Relaxed structures: CaRh2GaGe

In CaRh2GaGe, one Ga atom in 5 was replaced by Si, Zn or Cd. All runs used one cell of 25 atoms, in which the atoms and the lattice relaxed.

CaRh2GaGe (I4mm), relaxed in N12 (VASP):
{"group": "I4mm", "cell": {"a": 4.166, "c": 10.153}, "sites": [["Ca", "2a", 0, 0, 0.9995], ["Ga", "2a", 0, 0, 0.625], ["Ge", "2a", 0, 0, 0.3725], ["Rh", "4b", 0, 0.5, 0.2531]]}

CaRh2GaGe (I4mm), relaxed in HSE06 (our DFT code):
{"group": "I4mm", "cell": {"a": 4.218, "c": 10.135}, "sites": [["Ca", "2a", 0, 0, 0.9994], ["Ga", "2a", 0, 0, 0.6298], ["Ge", "2a", 0, 0, 0.3676], ["Rh", "4b", 0, 0.5, 0.2532]]}

Si substituting for Ga in CaRh2GaGe (I4mm), 1 in 5, relaxed in r2SCAN (our DFT code):
{"group": "I4", "cell": {"a": 9.333, "c": 10.232}, "sites": [["Ca", "2a", 0, 0, 0.6008], ["Ca", "8c", 0.0997, 0.7009, 0.0999], ["Ga", "8c", 0.0987, 0.7013, 0.4733], ["Ge", "2a", 0, 0, 0.2212], ["Ge", "8c", 0.1, 0.7003, 0.7294], ["Rh", "4b", 0, 0.5, 0.3482], ["Rh", "8c", 0.098, 0.1968, 0.8524], ["Rh", "8c", 0.1002, 0.1986, 0.3453], ["Si", "2a", 0, 0, 0.9635]]}

Si substituting for Ga in CaRh2GaGe (I4mm), 1 in 5, relaxed in PBEsol (our DFT code):
{"group": "I4", "cell": {"a": 9.265, "c": 10.198}, "sites": [["Ca", "2a", 0, 0, 0.601], ["Ca", "8c", 0.0997, 0.7008, 0.0998], ["Ga", "8c", 0.0984, 0.7015, 0.475], ["Ge", "2a", 0, 0, 0.2192], ["Ge", "8c", 0.1, 0.7005, 0.7282], ["Rh", "4b", 0, 0.5, 0.3482], ["Rh", "8c", 0.0983, 0.1973, 0.8525], ["Rh", "8c", 0.1002, 0.1983, 0.3451], ["Si", "2a", 0, 0, 0.9646]]}

Si substituting for Ga in CaRh2GaGe (I4mm), 1 in 5, relaxed in N12 (VASP):
{"group": "I4", "cell": {"a": 9.267, "c": 10.146}, "sites": [["Ca", "2a", 0, 0, 0.602], ["Ca", "8c", 0.0996, 0.7014, 0.0995], ["Ga", "8c", 0.0978, 0.702, 0.4761], ["Ge", "2a", 0, 0, 0.2164], ["Ge", "8c", 0.0999, 0.7007, 0.728], ["Rh", "4b", 0, 0.5, 0.3479], ["Rh", "8c", 0.0983, 0.1974, 0.8529], ["Rh", "8c", 0.1003, 0.1979, 0.3442], ["Si", "2a", 0, 0, 0.966]]}

Si substituting for Ga in CaRh2GaGe (I4mm), 1 in 5, relaxed in HSE06 (our DFT code):
{"group": "I4", "cell": {"a": 9.375, "c": 10.15}, "sites": [["Ca", "2a", 0, 0, 0.6001], ["Ca", "8c", 0.0998, 0.7011, 0.1001], ["Ga", "8c", 0.0987, 0.7013, 0.4713], ["Ge", "2a", 0, 0, 0.223], ["Ge", "8c", 0.1001, 0.7004, 0.7322], ["Rh", "4b", 0, 0.5, 0.3478], ["Rh", "8c", 0.0975, 0.1961, 0.8524], ["Rh", "8c", 0.1003, 0.1985, 0.3448], ["Si", "2a", 0, 0, 0.9619]]}

Zn substituting for Ga in CaRh2GaGe (I4mm), 1 in 5, relaxed in r2SCAN (our DFT code):
{"group": "I4", "cell": {"a": 9.398, "c": 10.173}, "sites": [["Ca", "2a", 0, 0, 0.6015], ["Ca", "8c", 0.0999, 0.7006, 0.0999], ["Ga", "8c", 0.1011, 0.6996, 0.4716], ["Ge", "2a", 0, 0, 0.2291], ["Ge", "8c", 0.1, 0.7001, 0.7301], ["Rh", "4b", 0, 0.5, 0.3472], ["Rh", "8c", 0.0993, 0.2, 0.3476], ["Rh", "8c", 0.1002, 0.2001, 0.8457], ["Zn", "2a", 0, 0, 0.979]]}

Zn substituting for Ga in CaRh2GaGe (I4mm), 1 in 5, relaxed in PBEsol (our DFT code):
{"group": "I4", "cell": {"a": 9.318, "c": 10.16}, "sites": [["Ca", "2a", 0, 0, 0.601], ["Ca", "8c", 0.0999, 0.7008, 0.0999], ["Ga", "8c", 0.1013, 0.6994, 0.4732], ["Ge", "2a", 0, 0, 0.2279], ["Ge", "8c", 0.1, 0.7, 0.7283], ["Rh", "4b", 0, 0.5, 0.347], ["Rh", "8c", 0.0993, 0.2001, 0.3477], ["Rh", "8c", 0.0999, 0.1995, 0.8457], ["Zn", "2a", 0, 0, 0.9813]]}

Zn substituting for Ga in CaRh2GaGe (I4mm), 1 in 5, relaxed in N12 (VASP):
{"group": "I4", "cell": {"a": 9.331, "c": 10.117}, "sites": [["Ca", "2a", 0, 0, 0.6007], ["Ca", "8c", 0.1001, 0.7002, 0.1002], ["Ga", "8c", 0.1014, 0.6993, 0.4743], ["Ge", "2a", 0, 0, 0.2284], ["Ge", "8c", 0.1, 0.6998, 0.7278], ["Rh", "4b", 0, 0.5, 0.3468], ["Rh", "8c", 0.0993, 0.2003, 0.3476], ["Rh", "8c", 0.1001, 0.1998, 0.845], ["Zn", "2a", 0, 0, 0.9816]]}

Zn substituting for Ga in CaRh2GaGe (I4mm), 1 in 5, relaxed in HSE06 (our DFT code):
{"group": "I4", "cell": {"a": 9.456, "c": 10.09}, "sites": [["Ca", "2a", 0, 0, 0.6024], ["Ca", "8c", 0.0998, 0.7006, 0.0998], ["Ga", "8c", 0.1009, 0.6997, 0.4697], ["Ge", "2a", 0, 0, 0.233], ["Ge", "8c", 0.1, 0.6998, 0.7333], ["Rh", "4b", 0, 0.5, 0.347], ["Rh", "8c", 0.0993, 0.2, 0.3473], ["Rh", "8c", 0.1008, 0.2012, 0.8445], ["Zn", "2a", 0, 0, 0.9758]]}

Cd substituting for Ga in CaRh2GaGe (I4mm), 1 in 5, relaxed in r2SCAN (our DFT code):
{"group": "I4", "cell": {"a": 9.434, "c": 10.28}, "sites": [["Ca", "2a", 0, 0, 0.6006], ["Ca", "8c", 0.1013, 0.6965, 0.1019], ["Cd", "2a", 0, 0, 0.9886], ["Ga", "8c", 0.1023, 0.6977, 0.4708], ["Ge", "2a", 0, 0, 0.2438], ["Ge", "8c", 0.1005, 0.6984, 0.728], ["Rh", "4b", 0, 0.5, 0.346], ["Rh", "8c", 0.1, 0.2025, 0.3507], ["Rh", "8c", 0.1026, 0.2043, 0.8383]]}

Cd substituting for Ga in CaRh2GaGe (I4mm), 1 in 5, relaxed in PBEsol (our DFT code):
{"group": "I4", "cell": {"a": 9.35, "c": 10.268}, "sites": [["Ca", "2a", 0, 0, 0.5999], ["Ca", "8c", 0.1014, 0.6967, 0.1019], ["Cd", "2a", 0, 0, 0.9912], ["Ga", "8c", 0.1029, 0.6972, 0.4723], ["Ge", "2a", 0, 0, 0.2429], ["Ge", "8c", 0.1007, 0.6983, 0.726], ["Rh", "4b", 0, 0.5, 0.3457], ["Rh", "8c", 0.1, 0.2029, 0.3509], ["Rh", "8c", 0.1019, 0.2031, 0.8384]]}

Cd substituting for Ga in CaRh2GaGe (I4mm), 1 in 5, relaxed in N12 (VASP):
{"group": "I4", "cell": {"a": 9.362, "c": 10.235}, "sites": [["Ca", "2a", 0, 0, 0.5987], ["Ca", "8c", 0.1017, 0.6953, 0.1021], ["Cd", "2a", 0, 0, 0.9938], ["Ga", "8c", 0.1039, 0.6966, 0.4731], ["Ge", "2a", 0, 0, 0.246], ["Ge", "8c", 0.1008, 0.698, 0.7251], ["Rh", "4b", 0, 0.5, 0.3452], ["Rh", "8c", 0.0999, 0.2036, 0.3513], ["Rh", "8c", 0.1016, 0.2026, 0.8371]]}

Cd substituting for Ga in CaRh2GaGe (I4mm), 1 in 5, relaxed in HSE06 (our DFT code):
{"group": "I4", "cell": {"a": 9.492, "c": 10.188}, "sites": [["Ca", "2a", 0, 0, 0.6016], ["Ca", "8c", 0.101, 0.6964, 0.1014], ["Cd", "2a", 0, 0, 0.9874], ["Ga", "8c", 0.1022, 0.6979, 0.4687], ["Ge", "2a", 0, 0, 0.247], ["Ge", "8c", 0.1004, 0.6984, 0.7313], ["Rh", "4b", 0, 0.5, 0.3457], ["Rh", "8c", 0.0999, 0.2023, 0.35], ["Rh", "8c", 0.1029, 0.2047, 0.8377]]}
